Relaxed structures: Cd2ZnS3

In Cd2ZnS3, one Cd atom in 8 (site 1 of 2) was replaced by Mg, In or Hg. All runs used one cell of 24 atoms, in which the atoms and the lattice relaxed.

Mg substituting for Cd (site 1 of 2) in Cd2ZnS3 (P3m1), 1 in 8, relaxed in PBE (Quantum ESPRESSO):
{"group": "P3m1", "cell": {"a": 8.114, "c": 10.013}, "sites": [["Cd", "1b", "1/3", "2/3", 0.3416], ["Cd", "3d", 0.3322, 0.1661, 0.3364], ["Cd", "3d", 0.5004, 0.0008, 0.9907], ["Mg", "1a", 0, 0, 0.9918], ["S", "1a", 0, 0, 0.7436], ["S", "1b", "1/3", "2/3", 0.087], ["S", "1c", "2/3", "1/3", 0.43], ["S", "3d", 0.166, 0.3319, 0.4342], ["S", "3d", 0.3241, 0.162, 0.0817], ["S", "3d", 0.5003, 0.0005, 0.7352], ["Zn", "1c", "2/3", "1/3", 0.6652], ["Zn", "3d", 0.1656, 0.3313, 0.6687]]}

In substituting for Cd (site 1 of 2) in Cd2ZnS3 (P3m1), 1 in 8, relaxed in PBE (Quantum ESPRESSO):
{"group": "P3m1", "cell": {"a": 8.18, "c": 10.126}, "sites": [["Cd", "1b", "1/3", "2/3", 0.3396], ["Cd", "3d", 0.0035, 0.5017, 0.9869], ["Cd", "3d", 0.3335, 0.1668, 0.3423], ["In", "1a", 0, 0, 0.9905], ["S", "1a", 0, 0, 0.7347], ["S", "1b", "1/3", "2/3", 0.086], ["S", "1c", "2/3", "1/3", 0.434], ["S", "3d", 0.1668, 0.3335, 0.4334], ["S", "3d", 0.3339, 0.167, 0.0858], ["S", "3d", 0.5, 0.0001, 0.7347], ["Zn", "1c", "2/3", "1/3", 0.6671], ["Zn", "3d", 0.1687, 0.3375, 0.6664]]}

Hg substituting for Cd (site 1 of 2) in Cd2ZnS3 (P3m1), 1 in 8, relaxed in PBE (Quantum ESPRESSO):
{"group": "P3m1", "cell": {"a": 8.145, "c": 10.068}, "sites": [["Cd", "1b", "1/3", "2/3", 0.3384], ["Cd", "3d", 0.0002, 0.5001, 0.9903], ["Cd", "3d", 0.3333, 0.1667, 0.3396], ["Hg", "1a", 0, 0, 0.9864], ["S", "1a", 0, 0, 0.7322], ["S", "1b", "1/3", "2/3", 0.0854], ["S", "1c", "2/3", "1/3", 0.4339], ["S", "3d", 0.0001, 0.5, 0.7359], ["S", "3d", 0.1669, 0.3337, 0.4332], ["S", "3d", 0.3351, 0.1676, 0.0866], ["Zn", "1c", "2/3", "1/3", 0.6672], ["Zn", "3d", 0.1674, 0.3349, 0.6666]]}
